Relaxed structures: MnFe2PtNi2

The amount of Li in MnFe2PtNi2 was varied, by putting it in place of one Ni atom (next to 6 Fe, 2 Mn, 3 Ni and 1 Pt) in cells of 36, 24 and 12 atoms. In each cell the atoms and the lattice relaxed.

MnFe2PtNi2 (Pm), spin-polarized, relaxed in r2SCAN:
{"group": "Pm", "cell": {"a": 4.396, "b": 2.729, "c": 6.317, "beta": 93.54}, "sites": [["Fe", "1a", 0.6998, 0, 0.3373], ["Fe", "1a", 0.9824, 0, 0.0107], ["Mn", "1a", 0.3196, 0, 0.6534], ["Ni", "1b", 0.1809, 0.5, 0.3358], ["Ni", "1b", 0.8313, 0.5, 0.6633], ["Pt", "1b", 0.4859, 0.5, 0.9995]]}

Li substituting for Ni (next to 6 Fe, 2 Mn, 3 Ni and 1 Pt) in MnFe2PtNi2 (Pm), 8.33% Li, spin-polarized, relaxed in PBEsol:
36
Lattice="-4.345 0 -6.2075 4.4888 0 -6.2567 0 -7.8588 0" pbc="T T T"
Li 0.891 -6.549 -10.434
Ni 0.872 -3.923 -10.367
Ni 0.872 -1.316 -10.367
Fe -1.28 -5.203 -10.32
Fe -1.256 -2.62 -10.324
Fe -1.28 -0.036 -10.32
Mn 1.518 -5.229 -8.369
Mn 1.518 -2.62 -8.39
Mn 1.518 -0.01 -8.369
Ni -0.638 -6.549 -8.342
Ni -0.631 -3.937 -8.32
Ni -0.631 -1.303 -8.32
Fe 4.45 -5.214 -6.265
Fe 4.45 -0.025 -6.265
Fe 0.042 -7.854 -6.196
Pt -2.168 -6.549 -6.217
Pt 2.281 -6.549 -6.21
Fe 0.042 -5.244 -6.196
Pt -2.165 -3.936 -6.209
Pt 2.254 -3.925 -6.233
Fe 0.028 -2.62 -6.192
Fe 4.455 -2.62 -6.217
Pt -2.165 -1.304 -6.209
Pt 2.254 -1.314 -6.233
Ni 0.799 -6.549 -4.141
Fe -1.301 -5.207 -4.114
Ni 0.798 -3.921 -4.14
Fe -1.338 -2.62 -4.108
Ni 0.798 -1.319 -4.14
Fe -1.301 -0.032 -4.114
Mn 1.433 -5.239 -2.163
Mn 1.458 -2.62 -2.154
Mn 1.433 0 -2.163
Ni -0.753 -6.549 -2.123
Ni -0.709 -3.919 -2.094
Ni -0.709 -1.32 -2.094

Li substituting for Ni (next to 6 Fe, 2 Mn, 3 Ni and 1 Pt) in MnFe2PtNi2 (Pm), 8.33% Li, spin-polarized, relaxed in r2SCAN:
36
Lattice="-4.1595 0 -6.1957 4.6203 0 -6.4711 0 -8.2062 0" pbc="T T T"
Li 1.206 -6.839 -10.645
Ni 1.236 -4.089 -10.53
Fe -0.905 -2.735 -10.461
Ni 1.236 -1.382 -10.53
Fe -0.939 -5.409 -10.45
Fe -0.939 -0.062 -10.45
Mn 1.661 -8.197 -8.515
Ni -0.532 -6.839 -8.509
Mn 1.661 -5.48 -8.515
Mn 1.665 -2.735 -8.535
Ni -0.475 -4.107 -8.444
Ni -0.475 -1.364 -8.444
Fe 4.575 -5.426 -6.485
Fe 4.575 -0.045 -6.485
Pt 2.391 -4.097 -6.373
Fe 4.584 -2.735 -6.419
Pt 2.391 -1.374 -6.373
Fe 0.192 -8.175 -6.284
Pt -2.027 -6.839 -6.268
Pt 2.461 -6.839 -6.323
Fe 0.192 -5.502 -6.284
Fe 0.173 -2.735 -6.27
Pt -1.989 -4.111 -6.249
Pt -1.989 -1.36 -6.249
Fe -1.115 -8.205 -4.175
Ni 0.987 -6.839 -4.213
Fe -1.115 -5.472 -4.175
Ni 0.956 -4.089 -4.225
Fe -1.143 -2.735 -4.172
Ni 0.956 -1.381 -4.225
Ni -0.759 -6.839 -2.16
Mn 1.416 -5.454 -2.231
Ni -0.753 -4.097 -2.152
Mn 1.437 -2.735 -2.214
Ni -0.753 -1.374 -2.152
Mn 1.416 -0.017 -2.231

Li substituting for Ni (next to 6 Fe, 2 Mn, 3 Ni and 1 Pt) in MnFe2PtNi2 (Pm), 12.5% Li, spin-polarized, relaxed in PBEsol:
24
Lattice="-4.408 5.2619 0.0387 -4.408 -5.2619 0.0387 4.3164 0 6.2029" pbc="T T T"
Pt -2.23 -1.327 0.042
Pt -6.638 -1.303 0.08
Fe -4.438 0.012 0.077
Pt -6.649 1.315 0.061
Pt -2.207 1.315 0.05
Fe -4.438 2.619 0.077
Li -3.661 -3.946 2.073
Fe -1.373 -2.612 2.132
Ni -3.686 -1.302 2.135
Fe -1.424 -0.014 2.149
Ni -3.684 1.315 2.132
Fe -1.424 2.645 2.149
Ni -3.686 3.933 2.135
Fe -5.781 -0.019 2.17
Ni -0.837 -3.946 4.123
Mn -3.05 -2.618 4.137
Ni -0.793 -1.297 4.147
Mn -3.066 0.001 4.111
Mn 1.358 -0.013 4.098
Ni -0.794 1.315 4.14
Mn -3.066 2.63 4.111
Ni -0.793 3.928 4.147
Fe -0.134 -2.612 6.24
Fe 4.274 -0.019 6.201

Li substituting for Ni (next to 6 Fe, 2 Mn, 3 Ni and 1 Pt) in MnFe2PtNi2 (Pm), 12.5% Li, spin-polarized, relaxed in r2SCAN:
24
Lattice="-4.3854 5.4828 0.1821 -4.3854 -5.4828 0.1821 4.0925 0 6.186" pbc="T T T"
Pt -2.205 -1.383 0.134
Fe -4.41 0.055 0.221
Pt -2.119 1.371 0.189
Fe -4.41 2.686 0.221
Pt -6.59 -1.358 0.316
Li -3.664 -4.112 2.194
Fe -1.352 -2.772 2.196
Ni -3.654 -1.365 2.303
Fe -1.429 -0.056 2.261
Ni -3.623 1.371 2.311
Fe -1.429 2.797 2.261
Ni -3.654 4.107 2.303
Fe -5.738 0.031 2.378
Ni -1.032 -4.112 4.226
Ni -1.028 -1.372 4.227
Mn 1.143 0.009 4.167
Ni -1.057 1.371 4.192
Ni -1.028 4.113 4.227
Mn -3.242 -2.751 4.349
Mn -3.251 -0.018 4.302
Mn -3.251 2.759 4.302
Fe -0.325 -2.673 6.345
Fe -0.325 5.414 6.345
Pt -2.562 1.371 6.447

Li substituting for Ni (next to 6 Fe, 2 Mn, 3 Ni and 1 Pt) in MnFe2PtNi2 (Pm), 25% Li, spin-polarized, relaxed in PBEsol:
12
Lattice="-4.4152 2.625 0.0222 4.4152 2.625 -0.0222 0.068 -2.625 -6.2538" pbc="T T T"
Pt 2.244 -1.312 -6.24
Pt 2.266 1.312 -6.213
Li -3.597 1.312 -4.186
Fe -1.323 0.008 -4.11
Ni 0.796 1.312 -4.14
Fe -1.323 2.617 -4.11
Mn 1.438 0.009 -2.139
Ni -0.741 1.312 -2.118
Ni 3.697 1.312 -2.141
Mn 1.438 2.616 -2.139
Fe -0.035 2.647 -0.005
Fe 4.38 2.603 -0.027
